Relaxed structures: Ga3AlAs2Sb2

Biaxial strain was applied to Ga3AlAs2Sb2 in the (0001) plane. Positive strain is tensile. Indices refer to the conventional cell of the ordered crystal (R3m). The atoms and the rest of the lattice relaxed, so that the only stress is the imposed one.

Ga3AlAs2Sb2 (R3m), +0.75% biaxial strain in the (0001) plane, relaxed in PBE (VASP):
{"group": "R3m", "cell": {"a": 4.277, "c": 41.302}, "sites": [["Al", "3a", 0, 0, 0.0049], ["As", "3a", 0, 0, 0.0649], ["As", "3a", 0, 0, 0.8104], ["Ga", "3a", 0, 0, 0.25], ["Ga", "3a", 0, 0, 0.4949], ["Ga", "3a", 0, 0, 0.7499], ["Sb", "3a", 0, 0, 0.3147], ["Sb", "3a", 0, 0, 0.5602]]}

Ga3AlAs2Sb2 (R3m), +1.5% biaxial strain in the (0001) plane, relaxed in PBE (VASP):
{"group": "R3m", "cell": {"a": 4.308, "c": 41.16}, "sites": [["Al", "3a", 0, 0, 0.0048], ["As", "3a", 0, 0, 0.065], ["As", "3a", 0, 0, 0.8105], ["Ga", "3a", 0, 0, 0.2498], ["Ga", "3a", 0, 0, 0.4948], ["Ga", "3a", 0, 0, 0.7498], ["Sb", "3a", 0, 0, 0.3149], ["Sb", "3a", 0, 0, 0.5604]]}

Ga3AlAs2Sb2 (R3m), +2.25% biaxial strain in the (0001) plane, relaxed in PBE (VASP):
{"group": "R3m", "cell": {"a": 4.34, "c": 41.017}, "sites": [["Al", "3a", 0, 0, 0.0046], ["As", "3a", 0, 0, 0.0651], ["As", "3a", 0, 0, 0.8106], ["Ga", "3a", 0, 0, 0.2497], ["Ga", "3a", 0, 0, 0.4947], ["Ga", "3a", 0, 0, 0.7496], ["Sb", "3a", 0, 0, 0.3151], ["Sb", "3a", 0, 0, 0.5605]]}

Ga3AlAs2Sb2 (R3m), +2.25% biaxial strain in the (0001) plane, other dimensions held, relaxed in PBE (VASP):
{"group": "R3m", "cell": {"a": 4.34, "c": 41.45}, "sites": [["Al", "3a", 0, 0, 0.0047], ["As", "3a", 0, 0, 0.0649], ["As", "3a", 0, 0, 0.8105], ["Ga", "3a", 0, 0, 0.2499], ["Ga", "3a", 0, 0, 0.4949], ["Ga", "3a", 0, 0, 0.7498], ["Sb", "3a", 0, 0, 0.315], ["Sb", "3a", 0, 0, 0.5604]]}
